Relaxed structures from a DFT study of B on Dy's site in Dy2O3 (Ia-3)

They can include metastable forms and reference structures, such as a clean host or a free molecule. Learned potentials proposed many of the starting structures, and made any amorphous part.

A periodic cell (BDy31O48, charge +3, net moment 1 μB), relaxed in DD-RSH-CAM:
80
Lattice="0 0 -10.5989 0 10.5989 0 10.5989 0 0" pbc="T T T"
Dy 5.325 -0.001 -10.582
Dy 7.914 2.343 -10.58
Dy 7.925 7.598 -10.582
Dy 2.814 8.146 -10.581
O 0.677 9.5 -10.586
Dy 2.646 3 -10.53
O 9.899 1.408 -9.6
O 3.819 1.366 -9.544
O 6.8 3.915 -9.542
O 1.46 6.78 -9.501
O 8.957 9.042 -9.343
O 1.061 3.873 -9.221
O 6.298 6.778 -9.222
O 4.14 9.116 -9.162
O 6.734 1.067 -9.096
O 3.914 4.244 -9.1
O 9.215 6.24 -9.107
Dy 5.327 2.673 -8.278
Dy 10.432 7.818 -8.277
Dy 8.298 10.517 -7.956
Dy 2.319 5.328 -7.919
Dy 7.592 5.285 -7.925
Dy 3.131 0.094 -7.825
Dy 0.066 2.641 -7.65
Dy 5.318 7.933 -7.573
O 1.404 0.969 -6.83
O 9.248 4.213 -6.834
O 3.928 6.361 -6.762
O 6.694 9.563 -6.767
O 6.347 3.793 -6.664
O 1.04 6.796 -6.65
O 4.297 1.482 -6.64
O 9.616 9.086 -6.61
O 9.174 1.364 -6.441
O 1.499 3.876 -6.368
O 6.811 6.679 -6.327
O 3.825 9.246 -6.285
Dy 2.677 2.317 -5.269
Dy 7.959 2.952 -5.339
Dy 0.001 5.282 -5.332
Dy 5.317 5.297 -5.285
Dy 2.656 7.613 -5.262
Dy 7.962 8.294 -5.285
Dy 0.013 10.594 -5.29
Dy 5.354 10.578 -5.224
O 3.83 3.898 -4.253
O 9.127 6.677 -4.252
O 6.866 1.337 -4.197
O 1.536 9.237 -4.061
O 9.532 3.809 -3.965
O 1.084 1.514 -3.872
O 4.252 6.782 -3.912
O 6.405 9.115 -3.867
O 6.686 4.225 -3.815
O 1.367 6.313 -3.793
O 9.268 9.568 -3.774
O 3.922 1.026 -3.74
Dy 5.343 2.641 -2.971
Dy 10.542 7.874 -3.027
Dy 3.009 5.254 -2.671
Dy 8.255 5.309 -2.668
Dy 2.305 0.065 -2.614
Dy 7.676 10.551 -2.589
Dy 10.589 2.774 -2.391
Dy 5.312 7.941 -2.322
O 1.392 4.202 -1.504
O 6.648 6.33 -1.517
O 4.245 3.745 -1.355
O 9.568 6.812 -1.366
O 3.872 9.545 -1.449
O 9.436 1.035 -1.28
O 6.428 1.484 -1.346
O 1.021 9.058 -1.16
O 9.097 3.927 -1.075
O 3.817 6.625 -1.045
O 6.771 9.22 -1.024
O 1.079 1.36 -0.701
B 10.385 1.142 -0.261
Dy 5.324 5.26 -0.006
Dy 10.598 5.299 -0.019

A periodic cell (BDy31O48, charge +2), relaxed in DD-RSH-CAM:
80
Lattice="0 0 -10.5989 0 10.5989 0 10.5989 0 0" pbc="T T T"
Dy 0.016 5.283 -10.578
Dy 5.369 5.297 -10.592
Dy 8.05 2.199 -10.546
Dy 2.696 8.293 -10.54
B 10.256 10.327 -9.945
O 6.897 3.878 -9.562
O 9.207 9.32 -9.555
O 3.856 1.387 -9.546
O 1.513 6.721 -9.529
O 0.964 9.736 -9.525
O 9.838 1.014 -9.353
O 1.052 3.795 -9.237
O 6.382 6.833 -9.234
O 4.147 9.096 -9.217
O 6.73 1.016 -9.1
O 4.003 4.291 -9.074
O 9.236 6.406 -9.093
Dy 5.348 2.663 -8.29
Dy 0 7.932 -8.29
Dy 2.963 0.069 -7.976
Dy 2.339 5.295 -7.944
Dy 7.637 5.292 -7.948
Dy 8.277 10.533 -7.883
Dy 0.056 2.567 -7.671
Dy 5.268 7.908 -7.605
O 1.369 0.983 -6.802
O 9.266 4.193 -6.85
O 3.917 6.343 -6.754
O 6.649 9.498 -6.8
O 4.241 1.466 -6.724
O 6.374 3.789 -6.659
O 1.057 6.793 -6.667
O 9.546 9.056 -6.656
O 9.12 1.346 -6.407
O 1.496 3.874 -6.405
O 6.785 6.648 -6.356
O 3.745 9.251 -6.37
Dy 2.676 2.326 -5.334
Dy 7.987 2.967 -5.308
Dy 0.028 5.235 -5.325
Dy 5.312 5.282 -5.29
Dy 2.645 7.612 -5.268
Dy 7.912 8.248 -5.306
Dy 0.002 10.579 -5.278
Dy 5.308 10.593 -5.331
O 6.835 1.341 -4.255
O 9.108 6.631 -4.255
O 3.82 3.912 -4.246
O 1.455 9.19 -4.067
O 1.051 1.506 -4.006
O 9.597 3.766 -3.917
O 4.261 6.795 -3.912
O 6.33 9.101 -3.916
O 3.982 1.061 -3.846
O 6.714 4.238 -3.797
O 1.36 6.324 -3.812
O 9.197 9.517 -3.832
Dy 10.487 7.861 -3.083
Dy 5.346 2.663 -2.982
Dy 2.413 0.138 -2.719
Dy 7.606 10.531 -2.673
Dy 8.325 5.222 -2.627
Dy 3.015 5.301 -2.642
Dy 0.154 2.642 -2.273
Dy 5.293 7.931 -2.291
O 1.392 4.342 -1.47
O 6.736 6.365 -1.494
O 3.819 9.519 -1.466
O 9.428 0.831 -1.394
O 6.481 1.494 -1.358
O 4.331 3.844 -1.374
O 9.629 6.822 -1.352
O 1.841 1.582 -1.313
O 9.163 3.819 -1.026
O 3.808 6.696 -0.998
O 6.756 9.234 -1.032
O 10.261 10.389 -0.864
Dy 5.299 0.03 -0.011
Dy 2.711 3.023 -0.009
Dy 7.981 7.653 -0.02

A periodic cell (BDy31O48), relaxed in DD-RSH-CAM:
80
Lattice="0 0 -10.5989 0 10.5989 0 10.5989 0 0" pbc="T T T"
Dy 10.596 5.267 -10.577
Dy 7.936 7.616 -10.573
Dy 2.638 2.954 -10.53
O 3.824 1.348 -9.561
O 6.777 3.909 -9.57
O 1.492 6.753 -9.55
O 1.355 9.927 -9.567
O 8.92 9.117 -9.39
O 1.074 3.833 -9.189
O 6.313 6.759 -9.232
O 4.171 9.049 -9.215
O 6.627 0.999 -9.116
O 9.352 1.729 -9.07
O 3.901 4.229 -9.112
O 9.257 6.317 -9.075
Dy 10.529 8.023 -8.39
Dy 5.326 2.633 -8.309
Dy 2.981 0.04 -7.97
Dy 8.327 0.052 -7.991
Dy 7.616 5.263 -7.961
Dy 2.3 5.333 -7.932
Dy 10.569 2.66 -7.593
Dy 5.322 7.943 -7.605
O 1.372 1.023 -6.79
O 3.938 6.351 -6.789
O 6.684 9.556 -6.807
O 4.224 1.481 -6.71
O 6.351 3.777 -6.668
O 9.225 4.279 -6.748
O 1.038 6.854 -6.693
O 9.641 9.137 -6.66
O 6.82 6.658 -6.353
O 3.768 9.232 -6.368
O 1.519 3.97 -6.312
O 9.147 1.378 -6.24
Dy 10.597 0.015 -5.262
Dy 2.659 2.325 -5.314
Dy 7.967 2.99 -5.271
Dy 0 5.345 -5.3
Dy 5.314 5.29 -5.303
Dy 2.645 7.605 -5.292
Dy 7.979 8.305 -5.34
Dy 5.322 10.593 -5.34
O 6.771 1.367 -4.275
O 3.821 3.91 -4.258
O 9.128 6.718 -4.207
O 1.527 9.22 -4.155
O 6.333 9.065 -3.98
O 1.117 1.508 -3.86
O 9.585 3.828 -3.906
O 4.23 6.754 -3.935
O 3.947 1.046 -3.832
O 6.688 4.261 -3.787
O 9.226 9.538 -3.803
O 1.354 6.375 -3.747
Dy 5.32 2.639 -2.99
Dy 10.564 7.986 -2.939
Dy 2.387 0.008 -2.718
Dy 7.593 0.002 -2.654
Dy 2.965 5.235 -2.661
Dy 8.308 5.308 -2.633
Dy 5.328 7.905 -2.359
Dy 10.522 2.613 -2.306
O 9.067 1.22 -1.693
O 1.383 4.13 -1.453
O 6.667 6.316 -1.509
O 3.922 9.488 -1.528
O 6.252 1.436 -1.374
O 4.212 3.745 -1.364
O 9.593 6.82 -1.332
O 1.04 9.323 -1.199
O 3.803 6.615 -1.086
O 6.775 9.184 -1.076
O 9.104 3.973 -1.021
O 1.431 1.006 -0.77
B 1.151 10.356 -0.257
Dy 7.981 2.265 -0.023
Dy 5.313 5.244 -0.021
Dy 2.759 8.193 -0.035
Dy 5.323 10.56 -0.001

A periodic cell (BDy31O48, charge -1, net moment 1 μB), relaxed in DD-RSH-CAM:
80
Lattice="0 0 -10.5989 0 10.5989 0 10.5989 0 0" pbc="T T T"
Dy 7.849 2.393 -10.589
Dy 5.272 5.352 -10.579
Dy 7.968 7.611 -10.594
Dy 2.608 8.327 -10.548
O 1.495 6.618 -9.589
O 3.809 1.383 -9.486
O 9.751 1.427 -9.548
O 6.777 3.962 -9.528
O 8.945 9.074 -9.379
O 1.046 3.789 -9.257
O 6.365 6.794 -9.211
O 4.359 9.15 -9.227
O 6.717 1.112 -9.098
O 3.909 4.227 -9.127
O 9.235 6.247 -9.148
O 1.536 9.34 -8.855
Dy 5.282 2.661 -8.261
Dy 10.589 7.973 -8.32
Dy 2.301 5.292 -7.977
Dy 8.293 10.529 -7.996
Dy 7.622 5.321 -7.939
Dy 3.01 10.563 -7.927
Dy 0.075 2.634 -7.638
Dy 5.33 7.96 -7.612
O 1.403 1.06 -6.763
O 9.246 4.215 -6.828
O 3.939 6.331 -6.821
O 6.716 9.553 -6.789
O 6.357 3.814 -6.666
O 1.042 6.76 -6.682
O 4.302 1.515 -6.626
O 9.585 9.099 -6.619
O 9.138 1.379 -6.456
O 1.49 3.894 -6.364
O 6.811 6.677 -6.316
O 3.87 9.208 -6.325
Dy 2.668 2.274 -5.272
Dy 7.937 2.959 -5.324
Dy -0.001 5.307 -5.333
Dy 5.297 5.29 -5.289
Dy 2.65 7.614 -5.325
Dy 7.98 8.298 -5.283
Dy 0.034 10.585 -5.309
Dy 5.33 10.589 -5.282
O 9.103 6.657 -4.27
O 1.532 9.254 -4.291
O 6.844 1.345 -4.215
O 3.79 3.92 -4.242
O 9.534 3.795 -3.958
O 3.916 0.958 -3.861
O 1.036 1.488 -3.852
O 4.265 6.81 -3.938
O 6.406 9.118 -3.884
O 6.653 4.217 -3.81
O 1.381 6.322 -3.83
O 9.269 9.588 -3.767
Dy 0.059 7.959 -2.964
Dy 5.215 2.588 -2.948
Dy 8.253 5.313 -2.672
Dy 3.018 5.334 -2.637
Dy 7.66 10.563 -2.604
Dy 2.283 0.007 -2.52
Dy 0.001 2.741 -2.369
Dy 5.287 7.967 -2.29
O 1.396 4.202 -1.545
O 6.652 6.344 -1.511
O 1.222 8.961 -1.472
O 3.953 9.555 -1.484
O 6.451 1.528 -1.387
O 4.311 3.89 -1.365
O 9.549 6.772 -1.402
O 9.355 1.038 -1.245
O 9.087 3.915 -1.089
O 3.806 6.699 -1.025
O 6.793 9.244 -1.045
O 0.962 1.362 -0.594
B 10.278 1.154 -0.198
Dy 5.253 0.05 -0.038
Dy 2.692 2.923 -0.039
Dy 0.019 5.304 -0.02

A periodic cell (BDy31O48, charge -2), relaxed in DD-RSH-CAM:
80
Lattice="0 0 -10.5989 0 10.5989 0 10.5989 0 0" pbc="T T T"
Dy 7.847 2.404 -10.591
Dy 5.275 5.367 -10.571
Dy 7.971 7.627 -10.598
Dy 2.608 8.324 -10.555
O 1.496 6.619 -9.583
O 9.727 1.429 -9.536
O 6.783 3.975 -9.523
O 3.799 1.398 -9.434
O 8.966 9.089 -9.391
O 1.03 3.788 -9.244
O 6.381 6.81 -9.208
O 4.345 9.161 -9.239
O 6.708 1.126 -9.106
O 3.924 4.24 -9.124
O 9.233 6.265 -9.135
O 1.533 9.341 -8.856
Dy 5.285 2.666 -8.256
Dy 10.592 7.973 -8.313
Dy 2.3 5.28 -7.982
Dy 8.281 10.534 -8.008
Dy 7.629 5.321 -7.935
Dy 3.01 10.561 -7.921
Dy 0.061 2.637 -7.634
Dy 5.323 7.963 -7.625
O 1.393 1.059 -6.767
O 9.245 4.223 -6.812
O 3.944 6.322 -6.827
O 6.716 9.54 -6.806
O 6.366 3.813 -6.66
O 1.042 6.751 -6.683
O 4.301 1.525 -6.623
O 9.567 9.09 -6.629
O 9.12 1.375 -6.46
O 1.49 3.885 -6.363
O 6.81 6.677 -6.322
O 3.875 9.199 -6.333
Dy 2.653 2.258 -5.26
Dy 7.931 2.962 -5.299
Dy 0.01 5.3 -5.322
Dy 5.311 5.278 -5.275
Dy 2.652 7.606 -5.331
Dy 7.978 8.289 -5.283
Dy 0.031 10.569 -5.31
Dy 5.339 10.591 -5.301
O 3.797 3.905 -4.255
O 9.108 6.653 -4.273
O 1.508 9.223 -4.332
O 6.83 1.34 -4.22
O 3.892 0.895 -3.919
O 0.998 1.459 -3.867
O 9.552 3.789 -3.944
O 4.268 6.802 -3.937
O 6.408 9.117 -3.896
O 6.67 4.237 -3.809
O 1.391 6.318 -3.827
O 9.264 9.579 -3.768
Dy 0.072 7.967 -2.968
Dy 5.127 2.528 -2.9
Dy 8.262 5.31 -2.666
Dy 3.028 5.319 -2.636
Dy 7.661 10.572 -2.609
Dy 2.324 0.053 -2.494
Dy 0.048 2.74 -2.357
Dy 5.301 7.963 -2.295
O 1.398 4.248 -1.514
O 6.668 6.352 -1.5
O 1.22 8.975 -1.471
O 3.951 9.503 -1.499
O 6.48 1.535 -1.398
O 4.353 3.945 -1.37
O 9.556 6.782 -1.395
O 9.35 1.039 -1.239
O 9.104 3.912 -1.086
O 6.794 9.258 -1.057
O 3.805 6.7 -1.026
O 0.947 1.363 -0.566
B 10.262 1.156 -0.184
Dy 5.198 0.099 -0.084
Dy 2.731 2.9 -0.084
Dy 0.015 5.298 -0.004

A periodic cell (BDy31O48, charge +1, net moment 1 μB), relaxed in DD-RSH-CAM:
80
Lattice="0 0 -10.5989 0 10.5989 0 10.5989 0 0" pbc="T T T"
Dy 0 5.274 -10.586
Dy 7.938 7.615 -10.581
Dy 5.322 10.554 -10.594
Dy 2.658 2.958 -10.531
O 3.846 1.351 -9.554
O 6.788 3.922 -9.566
O 1.353 9.944 -9.56
O 1.496 6.745 -9.546
O 8.934 9.118 -9.389
O 9.44 1.673 -9.178
O 1.058 3.808 -9.187
O 6.316 6.771 -9.228
O 4.185 9.059 -9.212
O 6.698 1.05 -9.133
O 3.903 4.235 -9.109
O 9.258 6.319 -9.078
Dy 10.534 8.001 -8.382
Dy 5.328 2.647 -8.3
Dy 2.994 0.044 -7.963
Dy 7.612 5.29 -7.953
Dy 8.277 10.552 -7.959
Dy 2.305 5.34 -7.936
Dy 5.304 7.927 -7.6
Dy 0.056 2.712 -7.518
O 1.383 1.032 -6.78
O 9.239 4.276 -6.762
O 3.929 6.343 -6.785
O 6.676 9.542 -6.811
O 4.242 1.478 -6.704
O 6.36 3.788 -6.67
O 1.036 6.844 -6.685
O 9.617 9.12 -6.653
O 9.138 1.392 -6.366
O 3.771 9.231 -6.362
O 1.513 3.959 -6.312
O 6.812 6.662 -6.341
Dy 10.587 0.013 -5.277
Dy 2.674 2.314 -5.299
Dy 7.963 2.989 -5.283
Dy 5.311 5.293 -5.298
Dy 10.595 5.355 -5.282
Dy 2.645 7.609 -5.286
Dy 7.972 8.289 -5.314
Dy 5.316 10.584 -5.325
O 6.786 1.361 -4.285
O 3.816 3.911 -4.257
O 9.132 6.72 -4.205
O 1.512 9.23 -4.171
O 6.336 9.065 -3.972
O 1.102 1.502 -3.869
O 9.579 3.82 -3.914
O 4.232 6.757 -3.93
O 3.945 1.043 -3.834
O 6.691 4.254 -3.797
O 9.23 9.552 -3.804
O 1.351 6.377 -3.745
Dy 5.312 2.647 -3.007
Dy 10.568 7.99 -2.932
Dy 2.376 0.007 -2.719
Dy 2.966 5.241 -2.654
Dy 7.599 10.591 -2.657
Dy 8.301 5.313 -2.639
Dy 5.323 7.91 -2.35
Dy 10.522 2.618 -2.312
O 9.058 1.226 -1.659
O 6.666 6.319 -1.509
O 3.924 9.504 -1.516
O 6.238 1.445 -1.387
O 4.231 3.752 -1.363
O 1.384 4.124 -1.449
O 9.595 6.817 -1.335
O 1.047 9.325 -1.197
O 3.804 6.622 -1.076
O 6.777 9.194 -1.069
O 9.094 3.975 -1.025
O 1.421 1.016 -0.764
B 1.158 10.357 -0.255
Dy 7.875 2.304 -0.126
Dy 5.311 5.262 -0.015
Dy 2.759 8.199 -0.027

A periodic cell (BDy31O48, charge +3, atomic moments summing to 0.9 μB), relaxed in r2SCAN:
80
Lattice="0 0 -10.5989 0 10.5989 0 10.5989 0 0" pbc="T T T"
Dy 7.822 2.391 -10.587
Dy 2.727 3.022 -10.545
Dy 2.775 8.298 -10.463
B 9.469 0.251 -10.39
O 9.181 9.574 -9.883
O 3.792 1.364 -9.568
O 1.517 6.623 -9.607
O 6.787 3.965 -9.532
O 9.568 1.296 -9.417
O 1.036 3.779 -9.262
O 9.237 6.435 -9.168
O 6.385 6.835 -9.246
O 4.343 9.1 -9.22
O 6.67 1.073 -9.097
O 3.919 4.248 -9.124
O 1.537 9.367 -8.983
Dy 5.295 2.669 -8.257
Dy 0.072 7.949 -8.3
Dy 2.306 5.288 -7.961
Dy 7.641 5.335 -7.958
Dy 3.002 10.591 -7.926
Dy 8.258 10.587 -7.905
Dy 0.047 2.6 -7.67
Dy 5.311 7.923 -7.593
O 9.259 4.205 -6.859
O 1.379 1.025 -6.774
O 3.919 6.327 -6.806
O 6.68 9.543 -6.8
O 4.265 1.516 -6.655
O 6.371 3.814 -6.683
O 1.036 6.774 -6.696
O 9.531 9.1 -6.735
O 9.116 1.349 -6.419
O 1.484 3.871 -6.402
O 6.802 6.666 -6.349
O 3.813 9.22 -6.307
Dy 0.023 5.226 -5.353
Dy 5.331 0.006 -5.324
Dy 2.659 2.321 -5.312
Dy 7.957 2.973 -5.338
Dy 5.305 5.287 -5.314
Dy 2.668 7.571 -5.31
Dy 7.922 8.28 -5.328
Dy 0.003 10.587 -5.32
O 6.843 1.357 -4.252
O 3.818 3.912 -4.257
O 9.115 6.64 -4.299
O 1.484 9.165 -4.142
O 1.056 1.451 -3.871
O 9.578 3.739 -3.918
O 4.241 6.763 -3.927
O 6.349 9.101 -3.921
O 3.969 1.048 -3.821
O 6.702 4.252 -3.828
O 1.355 6.282 -3.828
O 9.224 9.546 -3.828
Dy 10.499 7.824 -3.137
Dy 5.34 2.671 -3.006
Dy 2.447 10.583 -2.8
Dy 2.992 5.263 -2.659
Dy 8.282 5.264 -2.676
Dy 7.592 10.527 -2.654
Dy 10.544 2.618 -2.3
Dy 5.278 7.918 -2.319
O 1.365 4.07 -1.535
O 6.724 6.358 -1.496
O 3.844 9.504 -1.476
O 6.39 1.504 -1.39
O 4.287 3.8 -1.367
O 9.635 6.823 -1.406
O 9.223 0.712 -1.1
O 9.087 3.872 -1.081
O 6.735 9.219 -1.059
O 1.566 1.163 -1.006
O 3.808 6.654 -1.038
O 1.111 10.507 -0.66
Dy 7.957 7.639 -0.072
Dy 5.304 0.016 -0.003
Dy 0.012 5.291 -0.006
Dy 5.315 5.333 0
